Relaxed structures: SnSi4C5

In SnSi4C5, every Sn atom was replaced by Ge, Zr or Ta. Each began in the structure of SnSi4C5, and the atoms and the lattice relaxed within its symmetry.

SnSi4C5 (P3m1), relaxed in SCAN (VASP):
{"group": "P3m1", "cell": {"a": 3.173, "c": 13.07}, "sites": [["C", "1a", 0, 0, 0.3685], ["C", "1b", "1/3", "2/3", 0.5577], ["C", "1b", "1/3", "2/3", 0.9416], ["C", "1c", "2/3", "1/3", 0.129], ["C", "1c", "2/3", "1/3", 0.7498], ["Si", "1b", "1/3", "2/3", 0.4132], ["Si", "1b", "1/3", "2/3", 0.7969], ["Si", "1c", "2/3", "1/3", 0.6052], ["Si", "1c", "2/3", "1/3", 0.9884], ["Sn", "1a", 0, 0, 0.1996]]}

GeSi4C5 (P3m1), relaxed in SCAN (VASP):
{"group": "P3m1", "cell": {"a": 3.105, "c": 12.714}, "sites": [["C", "1a", 0, 0, 0.3559], ["C", "1b", "1/3", "2/3", 0.5521], ["C", "1b", "1/3", "2/3", 0.9482], ["C", "1c", "2/3", "1/3", 0.1439], ["C", "1c", "2/3", "1/3", 0.75], ["Ge", "1a", 0, 0, 0.1993], ["Si", "1b", "1/3", "2/3", 0.4037], ["Si", "1b", "1/3", "2/3", 0.7991], ["Si", "1c", "2/3", "1/3", 0.601], ["Si", "1c", "2/3", "1/3", 0.9967]]}

ZrSi4C5 (P3m1), unstable to distortion according to a learned potential, relaxed in r2SCAN (our DFT code):
{"group": "P3m1", "cell": {"a": 3.159, "c": 13.267}, "sites": [["C", "1a", 0, 0, 0.3721], ["C", "1b", "1/3", "2/3", 0.5603], ["C", "1b", "1/3", "2/3", 0.9389], ["C", "1c", "2/3", "1/3", 0.1257], ["C", "1c", "2/3", "1/3", 0.7496], ["Si", "1b", "1/3", "2/3", 0.4162], ["Si", "1b", "1/3", "2/3", 0.7953], ["Si", "1c", "2/3", "1/3", 0.6058], ["Si", "1c", "2/3", "1/3", 0.9846], ["Zr", "1a", 0, 0, 0.2016]]}

ZrSi4C5 (P3m1), unstable to distortion according to a learned potential, relaxed in SCAN (VASP):
{"group": "P3m1", "cell": {"a": 3.155, "c": 13.253}, "sites": [["C", "1a", 0, 0, 0.3719], ["C", "1b", "1/3", "2/3", 0.5603], ["C", "1b", "1/3", "2/3", 0.939], ["C", "1c", "2/3", "1/3", 0.1255], ["C", "1c", "2/3", "1/3", 0.7499], ["Si", "1b", "1/3", "2/3", 0.4159], ["Si", "1b", "1/3", "2/3", 0.7954], ["Si", "1c", "2/3", "1/3", 0.6061], ["Si", "1c", "2/3", "1/3", 0.9846], ["Zr", "1a", 0, 0, 0.2015]]}

TaSi4C5 (P3m1), relaxed in r2SCAN (our DFT code):
{"group": "P3m1", "cell": {"a": 3.129, "c": 13.11}, "sites": [["C", "1a", 0, 0, 0.3676], ["C", "1b", "1/3", "2/3", 0.5579], ["C", "1b", "1/3", "2/3", 0.9416], ["C", "1c", "2/3", "1/3", 0.1317], ["C", "1c", "2/3", "1/3", 0.7498], ["Si", "1b", "1/3", "2/3", 0.4116], ["Si", "1b", "1/3", "2/3", 0.7957], ["Si", "1c", "2/3", "1/3", 0.6039], ["Si", "1c", "2/3", "1/3", 0.9874], ["Ta", "1a", 0, 0, 0.2028]]}

TaSi4C5 (P3m1), relaxed in SCAN (VASP):
{"group": "P3m1", "cell": {"a": 3.123, "c": 13.089}, "sites": [["C", "1a", 0, 0, 0.3677], ["C", "1b", "1/3", "2/3", 0.558], ["C", "1b", "1/3", "2/3", 0.9414], ["C", "1c", "2/3", "1/3", 0.1318], ["C", "1c", "2/3", "1/3", 0.7498], ["Si", "1b", "1/3", "2/3", 0.4117], ["Si", "1b", "1/3", "2/3", 0.7955], ["Si", "1c", "2/3", "1/3", 0.6039], ["Si", "1c", "2/3", "1/3", 0.9872], ["Ta", "1a", 0, 0, 0.203]]}

GeSi4C5 (P3m1), held on the lattice of SnSi4C5, relaxed in SCAN (VASP):
{"group": "P3m1", "cell": {"a": 3.172, "c": 13.07}, "sites": [["C", "1a", 0, 0, 0.3561], ["C", "1b", "1/3", "2/3", 0.552], ["C", "1b", "1/3", "2/3", 0.9481], ["C", "1c", "2/3", "1/3", 0.1437], ["C", "1c", "2/3", "1/3", 0.75], ["Ge", "1a", 0, 0, 0.199], ["Si", "1b", "1/3", "2/3", 0.4038], ["Si", "1b", "1/3", "2/3", 0.7994], ["Si", "1c", "2/3", "1/3", 0.6012], ["Si", "1c", "2/3", "1/3", 0.9968]]}
